Monoclinic BaNiPtP3 from first principles

This crystal was built from BaPt2P3 (P21/c) by replacing 50% of the Pt by Ni in an ordered pattern.

The geometry is from PBEsol (VASP, 520 eV cutoff) under symmetry constraints. Values from the machine-learned potential PET-OMat-S follow a separate relaxation.

Computing times, on virtual CPUs of a shared Intel Xeon server
Method | k-points | One run
PBEsol (VASP) | 4×6×3 | 4.3 min on 16 CPUs
r2SCAN (VASP) | 4×6×3 | 11 min on 16 CPUs
PET-OMat-S | n/a | under 1 s on 1 CPU
One run is the wall time to compute the 24-atom cell from scratch, at fixed geometry with those k-points, plus any analysis of its bands, orbitals and charges, which differs between methods.

The properties listed below are for a state with no moment on Ni. The formation energy's elemental references include orthorhombic P. The density of states is a broadened average over interpolated bands, and can be 20% or more from the value at the Fermi level itself.

The crystal is monoclinic, P21/c (No. 14), with a = 8.097 Å, b = 5.654 Å, c = 11.378 Å, β = 106.0°. Its sites are P 4e (0.069, 0.634, 0.0659), 4e (0.270, 0.106, 0.0737), 4e (0.538, 0.341, 0.3339); Ba 4e (0.757, 0.422, 0.1524); Ni 2a (0, 0, 0), 2b (1/2, 0, 0); Pt 4e (0.336, 0.476, 0.1614).

Method | Formation energy (eV/atom) | Volume per atom (Å³) | Bulk modulus (GPa) | Density of states within 0.4 eV of E_F (states/eV per atom)
PBEsol | −0.810 | 20.86 | n/a | 0.27
PET-OMat-S | −0.752 | 21.79 | 79 | n/a

It has no band gap in PBEsol, and the states at the Fermi level are mainly Ni d and P p.

At 0 K, PET-OMat-S finds no imaginary vibration in a supercell of 48 atoms. Its PBEsol energy of mixing from BaPt2P3 and BaNi2P3 in the P21/c structure is +27 meV/atom.